Relaxed structures: Pb2MnS3

Biaxial strain was applied to Pb2MnS3 in the (100) plane. Positive strain is tensile. Indices refer to the conventional cell of the ordered crystal (C2/m). The atoms and the rest of the lattice relaxed, so that the only stress is the imposed one.

Pb2MnS3 (C2/m), -0.8% biaxial strain in the (100) plane, spin-polarized, relaxed in PBEsol (Quantum ESPRESSO):
{"group": "C2/m", "cell": {"a": 6.9, "b": 3.894, "c": 9.851, "beta": 90.16}, "sites": [["Mn", "2c", 0, 0, 0.5], ["Pb", "4i", 0.1673, 0.5, 0.818], ["S", "2a", 0, 0, 0], ["S", "4i", 0.1629, 0.5, 0.3714]]}

Pb2MnS3 (C2/m), +0.8% biaxial strain in the (100) plane, spin-polarized, relaxed in PBEsol (Quantum ESPRESSO):
{"group": "C2/m", "cell": {"a": 6.773, "b": 3.957, "c": 10.01, "beta": 90.34}, "sites": [["Mn", "2c", 0, 0, 0.5], ["Pb", "4i", 0.1661, 0.5, 0.1816], ["S", "2a", 0, 0, 0], ["S", "4i", 0.1677, 0.5, 0.629]]}

Pb2MnS3 (C2/m), +1.6% biaxial strain in the (100) plane, spin-polarized, relaxed in PBEsol (Quantum ESPRESSO):
{"group": "C2/m", "cell": {"a": 6.709, "b": 3.989, "c": 10.089, "beta": 90.59}, "sites": [["Mn", "2c", 0, 0, 0.5], ["Pb", "4i", 0.1653, 0.5, 0.1815], ["S", "2a", 0, 0, 0], ["S", "4i", 0.1704, 0.5, 0.6291]]}

Pb2MnS3 (C2/m), +1.6% biaxial strain in the (100) plane, other dimensions held, spin-polarized, relaxed in PBEsol (Quantum ESPRESSO):
{"group": "C2/m", "cell": {"a": 6.835, "b": 3.989, "c": 10.089, "beta": 90.09}, "sites": [["Mn", "2c", 0, 0, 0.5], ["Pb", "4i", 0.166, 0.5, 0.1814], ["S", "2a", 0, 0, 0], ["S", "4i", 0.1682, 0.5, 0.6295]]}
